Trigonal BaCaCd2Ag2 from first principles

BaCaCd2Ag2 was built from BaCaAu2Ag2 (P-3m1) by replacing Au by Cd.

How was it computed?
Our DFT code relaxed the cell in r2SCAN, with our DFT code's soft PAW datasets, plane waves to 500 eV, Gaussian smearing of 0.1 eV. A copy was also relaxed with the hybrid HSE06 (our DFT code).

Computing times, on virtual CPUs of a shared AMD EPYC server
Method | k-points | One run
r2SCAN (our DFT code) | 9×9×5 | 54 s on 1 CPU
r2SCAN+SOC (our DFT code) | 9×9×5 | 65 s on 2 CPUs
mBEEF (VASP) | 9×9×5 | not given
HSE06 (our DFT code) | 7×7×4 | 40 s on 6 CPUs
One run is the wall time to compute the 6-atom cell from scratch, at fixed geometry with those k-points, plus any analysis of its bands, orbitals and charges, which differs between methods.

The plasma energy is the unscreened one, from the bands' slopes on the Fermi surface, which was sampled on a fine grid of its own, and not on the k-mesh. It is not the plasmon's energy, which is shifted by transitions between bands. Among metals that have been measured, Drude fits to optical data mostly come within 10% of such values for simple and noble metals. They are up to about 40% lower for transition metals and their compounds, and lower still for strongly correlated ones. The mean over directions is a root mean square, and can be far from the value in any one direction: here the values in the basal plane and along c differ by a factor of up to 1.8. The resistivity is only the part that phonons cause in a perfect, ordered crystal, by the Boltzmann equation with harmonic phonons and no thermal expansion. In tests, half of 74 compounds measured 1.1 to 2 times r2SCAN's value, or 1.2 to 2.1 times PBEsol's, in part from their defects. A quarter measured more, carbides often several times as much, and a few about a third less than was computed. The mean over directions is the inverse of the mean conductivity, and is near a polycrystal's value. HSE06 tends to make a metal's bands too wide and its moments too large, so a GGA is often nearer to measurement.

Where are the atoms?
The crystal is trigonal, P-3m1 (No. 164), with a = 4.936 Å, c = 7.984 Å. Its sites are Ca 1b (0, 0, 1/2); Ag 2d (1/3, 2/3, 0.306); Ba 1a (0, 0, 0); Cd 2d (2/3, 1/3, 0.303).

What does the calculation predict?
Formation energy (eV/atom): r2SCAN gives −0.327, HSE06 gives −0.302
Volume per atom (Å³): r2SCAN gives 28.07, HSE06 gives 29.06
Resistivity from phonons at 300 K (mean over directions), in μΩ cm: r2SCAN gives 24.2
Drude plasma energy (mean over directions), in eV: r2SCAN gives 4.42

It has no band gap in r2SCAN. It has none in HSE06 either. Local-orbital LDA in the program SIESTA disagrees on the volume per atom, giving 25.36 Å³.

What is known of its stability?
At 0 K, r2SCAN finds no imaginary vibration in a supercell of 108 atoms.